Relaxed structures: Zn2SnSiN4

In Zn2SnSiN4, a fraction x of the Si atoms was replaced by Ge. Every composition used one cell of 16 atoms with 2 of these sites, and the atoms and the lattice relaxed.

Zn4Sn2SiGeN8 (P1), relaxed in PBEsol (GPAW):
16
Lattice="5.2892 -0.0012 -0.004 -0.0012 5.5929 0.0059 -5.2942 0.0081 6.5099" pbc="T T T"
N 0.548 0.963 0.742
Zn -0.039 4.598 0.829
Sn 2.614 0.934 0.857
N 3.216 4.56 0.983
Zn -0.032 1.94 2.433
Si 2.615 3.746 2.444
N 0.854 3.77 2.429
N 3.224 2.091 2.452
N -2.104 4.586 3.905
Zn -2.679 0.981 4.043
Sn -0.035 4.647 4.047
N 0.586 1.004 4.141
N -1.91 1.816 5.685
Ge -0.039 1.851 5.697
N 0.587 3.612 5.709
Zn -2.673 3.698 5.695
